Computed properties of Sr2TiNbO6 (P4/mmm)

The starting structure is that of SrTiO3 (Pm-3m), with 1/2 of the Ti replaced by Nb in one ordered arrangement.

The geometry is from PBE (VASP, 520 eV cutoff) under symmetry constraints. Values from the machine-learned potential MACE-MPA-0 follow a separate relaxation.

Computing times, on virtual CPUs of a shared server
Method | k-points | One run
PBE (VASP) | 7×7×4 | 2.3 min on 1 CPU
r2SCAN (VASP) | 7×7×4 | 5.4 min on 1 CPU
MACE-MPA-0 | n/a | under 1 s on 1 CPU
One run is the wall time to compute the 10-atom cell from scratch, at fixed geometry with those k-points, plus any analysis of its bands, orbitals and charges, which differs between methods.

A machine-learned potential finds that this structure, once disturbed, distorts and gains at least 7 meV per atom. The density of states is a broadened average over interpolated bands, and can be 20% or more from the value at the Fermi level itself.

data_Sr2TiNbO6
_symmetry_space_group_name_H-M 'P4/mmm'
_symmetry_Int_Tables_number 123
_cell_length_a 4.007
_cell_length_b 4.007
_cell_length_c 8.009
_cell_angle_alpha 90
_cell_angle_beta 90
_cell_angle_gamma 90
loop_
_atom_site_label
_atom_site_fract_x
_atom_site_fract_y
_atom_site_fract_z
O1 0 0.5 0
O2 0.5 0.5 0.249
O3 0 0.5 0.5
Ti1 0.5 0.5 0
Sr1 0 0 0.2343
Nb1 0.5 0.5 0.5

Method | Formation energy (eV/atom) | Volume per atom (Å³) | Bulk modulus (GPa) | Density of states at E_F (states/eV per atom)
PBE | −3.029 | 12.86 | n/a | 0.21
MACE-MPA-0 | −3.115 | 12.99 | 173 | n/a

It has no band gap in PBE, and the states at the Fermi level are mainly Ti d and Nb d.

At 0 K, MACE-MPA-0 finds it unstable, with imaginary vibration in a supercell of 40 atoms (down to 132i cm⁻¹).